Relaxed structures: Ge6Si5C

In Ge6Si5C, one Si atom in 20 (site 2 of 5) was replaced by Al or In. All runs used one cell of 48 atoms, in which the atoms and the lattice relaxed.

Ge6Si5C (Pmm2), relaxed in r2SCAN:
{"group": "Pmm2", "cell": {"a": 3.789, "b": 3.797, "c": 16.181}, "sites": [["C", "1a", 0, 0, 0.5841], ["Ge", "1a", 0, 0, 0.2634], ["Ge", "1a", 0, 0, 0.9063], ["Ge", "1c", 0.5, 0, 0.1721], ["Ge", "1c", 0.5, 0, 0.8147], ["Ge", "1d", 0.5, 0.5, 0.081], ["Ge", "1d", 0.5, 0.5, 0.4377], ["Si", "1b", 0, 0.5, 0.3506], ["Si", "1b", 0, 0.5, 0.6439], ["Si", "1b", 0, 0.5, 0.9934], ["Si", "1c", 0.5, 0, 0.5247], ["Si", "1d", 0.5, 0.5, 0.728]]}

Ge6Si5C (Pmm2), relaxed in PBEsol:
{"group": "Pmm2", "cell": {"a": 3.785, "b": 3.789, "c": 16.137}, "sites": [["C", "1a", 0, 0, 0.5842], ["Ge", "1a", 0, 0, 0.2646], ["Ge", "1a", 0, 0, 0.9052], ["Ge", "1c", 0.5, 0, 0.1726], ["Ge", "1c", 0.5, 0, 0.8129], ["Ge", "1d", 0.5, 0.5, 0.0808], ["Ge", "1d", 0.5, 0.5, 0.4396], ["Si", "1b", 0, 0.5, 0.3523], ["Si", "1b", 0, 0.5, 0.642], ["Si", "1b", 0, 0.5, 0.9927], ["Si", "1c", 0.5, 0, 0.5271], ["Si", "1d", 0.5, 0.5, 0.7261]]}

Al substituting for Si (site 2 of 5) in Ge6Si5C (Pmm2), 1 in 20, relaxed in r2SCAN:
{"group": "Fmm2", "cell": {"a": 7.563, "b": 15.214, "c": 32.459}, "sites": [["Al", "4a", 0, 0, 0.1938], ["C", "8c", 0, 0.1241, 0.6675], ["C", "8c", 0, 0.1366, 0.1659], ["Ge", "8b", 0.25, 0.25, 0.0927], ["Ge", "8b", 0.25, 0.25, 0.4162], ["Ge", "8c", 0, 0.1239, 0.5073], ["Ge", "8c", 0, 0.1241, 0.0064], ["Ge", "8c", 0, 0.1254, 0.3282], ["Ge", "8c", 0, 0.1261, 0.8288], ["Ge", "8d", 0.2466, 0, 0.0951], ["Ge", "8d", 0.2494, 0, 0.4153], ["Ge", "16e", 0.2488, 0.1253, 0.7821], ["Ge", "16e", 0.2492, 0.1242, 0.4612], ["Si", "4a", 0, 0, 0.0505], ["Si", "4a", 0, 0, 0.3712], ["Si", "4a", 0, 0, 0.5521], ["Si", "4a", 0, 0, 0.6971], ["Si", "4a", 0, 0, 0.8715], ["Si", "8b", 0.25, 0.25, 0.2388], ["Si", "8c", 0, 0.2478, 0.6961], ["Si", "8c", 0, 0.2492, 0.0496], ["Si", "8c", 0, 0.2496, 0.3723], ["Si", "8d", 0.2473, 0, 0.7398], ["Si", "16e", 0.2451, 0.1274, 0.1377]]}

Al substituting for Si (site 2 of 5) in Ge6Si5C (Pmm2), 1 in 20, relaxed in PBEsol:
{"group": "Fmm2", "cell": {"a": 7.551, "b": 15.197, "c": 32.368}, "sites": [["Al", "4a", 0, 0, 0.1922], ["C", "8c", 0, 0.1235, 0.6676], ["C", "8c", 0, 0.138, 0.1657], ["Ge", "8b", 0.25, 0.25, 0.0934], ["Ge", "8b", 0.25, 0.25, 0.4162], ["Ge", "8c", 0, 0.1238, 0.508], ["Ge", "8c", 0, 0.1239, 0.0068], ["Ge", "8c", 0, 0.1255, 0.3278], ["Ge", "8c", 0, 0.126, 0.8282], ["Ge", "8d", 0.246, 0, 0.0961], ["Ge", "8d", 0.2493, 0, 0.4151], ["Ge", "16e", 0.2488, 0.124, 0.4614], ["Ge", "16e", 0.2493, 0.1252, 0.7814], ["Si", "4a", 0, 0, 0.0512], ["Si", "4a", 0, 0, 0.3709], ["Si", "4a", 0, 0, 0.5531], ["Si", "4a", 0, 0, 0.6964], ["Si", "4a", 0, 0, 0.8711], ["Si", "8b", 0.25, 0.25, 0.238], ["Si", "8c", 0, 0.2468, 0.6954], ["Si", "8c", 0, 0.2488, 0.0502], ["Si", "8c", 0, 0.2497, 0.372], ["Si", "8d", 0.2485, 0, 0.7388], ["Si", "16e", 0.2454, 0.1276, 0.1387]]}

In substituting for Si (site 2 of 5) in Ge6Si5C (Pmm2), 1 in 20, relaxed in r2SCAN:
{"group": "Fmm2", "cell": {"a": 7.582, "b": 15.3, "c": 32.486}, "sites": [["C", "8c", 0, 0.1222, 0.6672], ["C", "8c", 0, 0.148, 0.1629], ["Ge", "8b", 0.25, 0.25, 0.0914], ["Ge", "8b", 0.25, 0.25, 0.417], ["Ge", "8c", 0, 0.123, 0.5075], ["Ge", "8c", 0, 0.1235, 0.0061], ["Ge", "8c", 0, 0.1253, 0.3287], ["Ge", "8c", 0, 0.1277, 0.8297], ["Ge", "8d", 0.2433, 0, 0.0955], ["Ge", "8d", 0.2496, 0, 0.4152], ["Ge", "16e", 0.2481, 0.1274, 0.7829], ["Ge", "16e", 0.2488, 0.1235, 0.4613], ["In", "4a", 0, 0, 0.1963], ["Si", "4a", 0, 0, 0.0501], ["Si", "4a", 0, 0, 0.3714], ["Si", "4a", 0, 0, 0.553], ["Si", "4a", 0, 0, 0.6954], ["Si", "4a", 0, 0, 0.8714], ["Si", "8b", 0.25, 0.25, 0.2381], ["Si", "8c", 0, 0.2424, 0.6953], ["Si", "8c", 0, 0.2488, 0.0486], ["Si", "8c", 0, 0.2489, 0.3732], ["Si", "8d", 0.2301, 0, 0.7428], ["Si", "16e", 0.2403, 0.1291, 0.1368]]}

In substituting for Si (site 2 of 5) in Ge6Si5C (Pmm2), 1 in 20, relaxed in PBEsol:
{"group": "Fmm2", "cell": {"a": 7.571, "b": 15.29, "c": 32.386}, "sites": [["C", "8c", 0, 0.1213, 0.8331], ["C", "8c", 0, 0.1494, 0.3375], ["Ge", "8b", 0.25, 0.25, 0.083], ["Ge", "8b", 0.25, 0.25, 0.4078], ["Ge", "8c", 0, 0.1228, 0.9917], ["Ge", "8c", 0, 0.1233, 0.4936], ["Ge", "8c", 0, 0.1254, 0.1716], ["Ge", "8c", 0, 0.1279, 0.6708], ["Ge", "8d", 0.2427, 0, 0.4036], ["Ge", "8d", 0.2496, 0, 0.0849], ["Ge", "16e", 0.2484, 0.1233, 0.0385], ["Ge", "16e", 0.2486, 0.1275, 0.7178], ["In", "4a", 0, 0, 0.3043], ["Si", "4a", 0, 0, 0.1289], ["Si", "4a", 0, 0, 0.4493], ["Si", "4a", 0, 0, 0.6291], ["Si", "4a", 0, 0, 0.8055], ["Si", "4a", 0, 0, 0.9459], ["Si", "8b", 0.25, 0.25, 0.2627], ["Si", "8c", 0, 0.2411, 0.8055], ["Si", "8c", 0, 0.2484, 0.4508], ["Si", "8c", 0, 0.2489, 0.127], ["Si", "8d", 0.2296, 0, 0.758], ["Si", "16e", 0.2412, 0.1291, 0.3621]]}
